Computed properties of PbZnBiBr (P-6m2)

The starting structure is that of InSe (P6_3/mmc), with Se replaced by equal parts of Bi and Br and In replaced by equal parts of Zn and Pb in one ordered arrangement.

How was it computed?
VASP relaxed the cell in rev-vdW-DF2, with PBE PAW potentials (Zn, Br, Pb_d, Bi_d), a 450 eV cutoff, Gaussian smearing of 0.1 eV.

Computing times, on virtual CPUs of a shared server
Method | k-points | One run
rev-vdW-DF2 (VASP) | 11×11×2 | 3.1 min on 8 CPUs
One run is the wall time to compute the 8-atom cell from scratch, at fixed geometry with those k-points, plus any analysis of its bands, orbitals and charges, which differs between methods.

A machine-learned potential finds that this structure, once disturbed, distorts and gains at least 22 meV per atom. The density of states is a broadened average over interpolated bands, and can be 20% or more from the value at the Fermi level itself. The formation energy's elemental references include the Br2 molecule.

Where are the atoms?
data_PbZnBiBr
_symmetry_space_group_name_H-M 'P-6m2'
_symmetry_Int_Tables_number 187
_cell_length_a 3.6
_cell_length_b 3.6
_cell_length_c 21.117
_cell_angle_alpha 90
_cell_angle_beta 90
_cell_angle_gamma 120
loop_
_atom_site_label
_atom_site_fract_x
_atom_site_fract_y
_atom_site_fract_z
Zn1 0.6667 0.3333 0.0555
Br1 0 0 0.1276
Pb1 0 0 0.4205
Bi1 0.6667 0.3333 0.2959

What is known of its stability?
At 0 K, local-orbital LDA in the program SIESTA finds a vibration that is very soft or unstable.

What does the calculation predict?
Formation energy (eV/atom): rev-vdW-DF2 gives −0.280
Volume per atom (Å³): rev-vdW-DF2 gives 29.63
Density of states at E_F (states/eV per atom): rev-vdW-DF2 gives 0.29

It has no band gap in rev-vdW-DF2, and the states at the Fermi level are mainly Bi p and Pb p. Local-orbital LDA in the program SIESTA disagrees on the volume per atom, giving 27.46 Å³.